Crystal record: Ta4TeSe7 (P3m1)

This crystal was modelled from Nb4SSe7 (P3m1; itself made from NbSe2 by substitution) by replacing Nb by Ta, then replacing S by Te.

The geometry is from PBE+D3(BJ) (GPAW, 800 eV cutoff) under symmetry constraints. Values from LDA (VASP) follow a separate relaxation.

Computing times, on virtual CPUs of a shared server
Method | k-points | One run
PBE+D3(BJ) (GPAW) | 12×12×2 | 7 min on 8 CPUs
LDA (VASP) | 12×12×2 | not given
r2SCAN (GPAW) | 12×12×2 | 7.8 min on 8 CPUs
One run is the wall time to compute the 12-atom cell from scratch, at fixed geometry with those k-points, plus any analysis of its bands, orbitals and charges, which differs between methods.

The density of states is a broadened average over interpolated bands, and can be 20% or more from the value at the Fermi level itself.

The crystal is trigonal (P3m1). Its primitive cell in extended XYZ format, in Å:
12
Lattice="1.7243 -2.9865 0 1.7243 2.9865 0 0 0 25.1893" pbc="T T T"
Te 1.724 0.996 23.478
Se 1.724 -0.996 17.131
Se 1.724 -0.996 7.973
Se 1.724 0.996 1.868
Se 1.724 -0.996 20.474
Se 1.724 -0.996 4.63
Se 0 0 10.873
Se 0 0 14.223
Ta 0 0 0.23
Ta 0 0 6.3
Ta 1.724 0.996 12.551
Ta 0 0 18.81

Method | Formation energy (eV/atom) | Volume per atom (Å³) | Density of states within 0.4 eV of E_F (states/eV per atom)
PBE+D3(BJ) | −0.749 | 21.62 | 0.67
LDA | −0.764 | 21.16 | 0.67

It has no band gap in PBE+D3(BJ), and the states at the Fermi level are mainly Ta d.